Relaxed structures: ZrVS2Se2

Sheets with different numbers of (100) layers were taken from layered ZrVS2Se2, stacked as in the bulk. Indices refer to the conventional cell of the ordered crystal (Pm). Each sheet stands free in vacuum, and its atoms and in-plane lattice relaxed.

A sheet of ZrVS2Se2 (Pm), 1 layer, spin-polarized, relaxed in PBE+D3(BJ) (VASP):
6
Lattice="3.4886 0 0 0 6.0423 0 0 0 16.1281" pbc="T T F"
S 1.744 4.924 6.498
S 0 2.151 6.601
Zr 0 6.041 7.898
V 1.744 3.003 7.979
Se 1.744 1.081 9.635
Se 0 3.949 9.578

A sheet of ZrVS2Se2 (Pm), 2 layers, spin-polarized, relaxed in PBE+D3(BJ) (VASP):
12
Lattice="3.4817 0 0 0 6.0339 0 0 0 21.8895" pbc="T T F"
S 1.741 4.906 6.473
S 0 2.149 6.575
Zr 0 6.032 7.864
V 1.741 2.987 7.978
Se 0 3.947 9.55
Se 1.741 1.074 9.606
S 1.741 4.926 12.284
S 0 2.15 12.386
Zr 0 0.003 13.703
V 1.741 3.014 13.742
Se 1.741 1.093 15.423
Se 0 3.941 15.362
